Relaxed structures: Pt2Ni2AgRu3

The Ru and Ag atoms of Pt2Ni2AgRu3 were arranged in different patterns on the sites that they share. All patterns used one cell of 16 atoms with 8 of these sites, and the atoms and the lattice relaxed.

Pt2Ni2AgRu3 (P1), relaxed in PBEsol (doubtful: it relaxed to a cell whose proportions differ from the given one's by over 8%):
16
Lattice="0.0127 -5.4095 0.0006 5.4103 -0.0127 0.0062 0.002 2.7039 7.3374" pbc="T T T"
Ni 2.782 -0.04 0.048
Ni 2.786 -2.672 0.063
Ni 5.341 -2.666 0.09
Ni 5.322 -0.071 0.061
Pt 1.372 -4.066 1.785
Pt 1.373 -1.337 1.817
Pt 4.054 -4.079 1.884
Pt 4.053 -1.35 1.901
Ag 0.068 -2.687 3.814
Ru 2.784 -2.73 3.84
Ru 2.706 0.03 3.81
Ru 0.013 0.05 3.84
Ru 3.994 -1.313 5.652
Ru 1.399 1.285 5.702
Ru 4.013 1.283 5.657
Ag 1.325 -1.382 5.773

Pt2Ni2AgRu3 (Pmm2), relaxed in r2SCAN:
{"group": "Pmm2", "cell": {"a": 2.703, "b": 5.498, "c": 7.357}, "sites": [["Ag", "1b", 0, 0.5, 0.5232], ["Ni", "1a", 0, 0, 0.0095], ["Ni", "1b", 0, 0.5, 0.9976], ["Pt", "2h", 0.5, 0.2479, 0.2452], ["Ru", "1a", 0, 0, 0.5264], ["Ru", "2h", 0.5, 0.2274, 0.783]]}

Pt2Ni2AgRu3 (Pmm2), relaxed in PBEsol (doubtful: it relaxed to a cell whose proportions differ from the given one's by over 8%):
{"group": "Pmm2", "cell": {"a": 2.687, "b": 5.448, "c": 7.345}, "sites": [["Ag", "1b", 0, 0.5, 0.5225], ["Ni", "1a", 0, 0, 0.0088], ["Ni", "1b", 0, 0.5, 0.9996], ["Pt", "2h", 0.5, 0.2476, 0.2468], ["Ru", "1a", 0, 0, 0.5256], ["Ru", "2h", 0.5, 0.2302, 0.7814]]}

Pt2Ni2AgRu3 (Amm2), relaxed in r2SCAN:
{"group": "Amm2", "cell": {"a": 2.695, "b": 5.551, "c": 14.654}, "sites": [["Ag", "2b", 0.5, 0, 0.3588], ["Ni", "4d", 0, 0.2248, 0.7425], ["Pt", "2b", 0.5, 0, 0.128], ["Pt", "2b", 0.5, 0, 0.6168], ["Ru", "2b", 0.5, 0, 0.8681], ["Ru", "4d", 0, 0.2279, 0.9934]]}

Pt2Ni2AgRu3 (Amm2), relaxed in PBEsol (doubtful: it relaxed to a cell whose proportions differ from the given one's by over 8%):
{"group": "Amm2", "cell": {"a": 2.685, "b": 5.48, "c": 14.643}, "sites": [["Ag", "2b", 0.5, 0, 0.3592], ["Ni", "4d", 0, 0.2277, 0.7428], ["Pt", "2b", 0.5, 0, 0.1262], ["Pt", "2b", 0.5, 0, 0.618], ["Ru", "2b", 0.5, 0, 0.8685], ["Ru", "4d", 0, 0.2328, 0.993]]}
